Relaxed structures: CeIrAlH2

In CeIrAlH2, one H atom in 12 was replaced by N or F. All runs used one cell of 30 atoms, in which the atoms and the lattice relaxed.

CeIrAlH2 (P63/mmc), spin-polarized, relaxed in r2SCAN (doubtful):
{"group": "P6_3/mmc", "cell": {"a": 4.365, "c": 8.365}, "sites": [["Al", "2d", "1/3", "2/3", 0.75], ["Ce", "2a", 0, 0, 0], ["H", "4f", "1/3", "2/3", 0.0485], ["Ir", "2c", "1/3", "2/3", 0.25]]}

CeIrAlH2 (P63/mmc), spin-polarized, relaxed in HSE06 (doubtful):
{"group": "P6_3/mmc", "cell": {"a": 4.403, "c": 7.984}, "sites": [["Al", "2c", "1/3", "2/3", 0.25], ["Ce", "2a", 0, 0, 0], ["H", "4f", "1/3", "2/3", 0.54], ["Ir", "2d", "1/3", "2/3", 0.75]]}

N substituting for H in CeIrAlH2 (P63/mmc), 1 in 12, spin-polarized, relaxed in PBEsol:
{"group": "P31m", "cell": {"a": 7.508, "c": 8.132}, "sites": [["Al", "1a", 0, 0, 0.77], ["Al", "2b", "1/3", "2/3", 0.754], ["Al", "3c", 0, 0.3392, 0.2576], ["Ce", "3c", 0, 0.6711, 0.5063], ["Ce", "3c", 0, 0.6829, 0.0043], ["H", "1a", 0, 0, 0.4654], ["H", "2b", "1/3", "2/3", 0.0409], ["H", "2b", "1/3", "2/3", 0.4588], ["H", "3c", 0, 0.3348, 0.5333], ["H", "3c", 0, 0.3479, 0.9516], ["Ir", "1a", 0, 0, 0.2587], ["Ir", "2b", "1/3", "2/3", 0.2511], ["Ir", "3c", 0, 0.3397, 0.7429], ["N", "1a", 0, 0, 0.0083]]}

F substituting for H in CeIrAlH2 (P63/mmc), 1 in 12, spin-polarized, relaxed in PBEsol:
{"group": "P31m", "cell": {"a": 7.459, "c": 8.405}, "sites": [["Al", "1a", 0, 0, 0.744], ["Al", "2b", "1/3", "2/3", 0.7538], ["Al", "3c", 0, 0.3291, 0.2536], ["Ce", "3c", 0, 0.6675, 0.0034], ["Ce", "3c", 0, 0.6676, 0.5042], ["F", "1a", 0, 0, 0.9651], ["H", "1a", 0, 0, 0.5021], ["H", "2b", "1/3", "2/3", 0.0441], ["H", "2b", "1/3", "2/3", 0.4491], ["H", "3c", 0, 0.3349, 0.5438], ["H", "3c", 0, 0.3373, 0.9488], ["Ir", "1a", 0, 0, 0.3034], ["Ir", "2b", "1/3", "2/3", 0.2478], ["Ir", "3c", 0, 0.342, 0.7449]]}

F substituting for H in CeIrAlH2 (P63/mmc), 1 in 12, spin-polarized, relaxed in HSE06 (doubtful):
{"group": "P31m", "cell": {"a": 7.474, "c": 8.948}, "sites": [["Al", "1a", 0, 0, 0.7461], ["Al", "2b", "1/3", "2/3", 0.7555], ["Al", "3c", 0, 0.3256, 0.2528], ["Ce", "3c", 0, 0.6702, 0.5044], ["Ce", "3c", 0, 0.6723, 0.0046], ["F", "1a", 0, 0, 0.953], ["H", "1a", 0, 0, 0.4922], ["H", "2b", "1/3", "2/3", 0.0599], ["H", "2b", "1/3", "2/3", 0.4362], ["H", "3c", 0, 0.3366, 0.559], ["H", "3c", 0, 0.3399, 0.9347], ["Ir", "1a", 0, 0, 0.3058], ["Ir", "2b", "1/3", "2/3", 0.2498], ["Ir", "3c", 0, 0.3442, 0.7445]]}
